Relaxed structures: Nb

In pure Nb, one Nb atom in 32 was replaced by V or Sn. All runs used one cell of 32 atoms, in which the atoms and the lattice relaxed.

V substituting for Nb in Nb (Im-3m), 1 in 32, relaxed in PBE (Quantum ESPRESSO):
{"group": "Fm-3m", "cell": {"a": 13.206}, "sites": [["Nb", "4b", 0, 0, 0.5], ["Nb", "8c", 0.25, 0.25, 0.25], ["Nb", "24d", 0, 0.25, 0.25], ["Nb", "24e", 0, 0, 0.2481], ["Nb", "32f", 0.1232, 0.1232, 0.1232], ["Nb", "32f", 0.1255, 0.1255, 0.3745], ["V", "4a", 0, 0, 0]]}

Sn substituting for Nb in Nb (Im-3m), 1 in 32, relaxed in PBE (Quantum ESPRESSO):
{"group": "Fm-3m", "cell": {"a": 13.257}, "sites": [["Nb", "4b", 0, 0, 0.5], ["Nb", "8c", 0.25, 0.25, 0.25], ["Nb", "24d", 0, 0.25, 0.25], ["Nb", "24e", 0, 0, 0.2486], ["Nb", "32f", 0.125, 0.125, 0.375], ["Nb", "32f", 0.1274, 0.1274, 0.1274], ["Sn", "4a", 0, 0, 0]]}
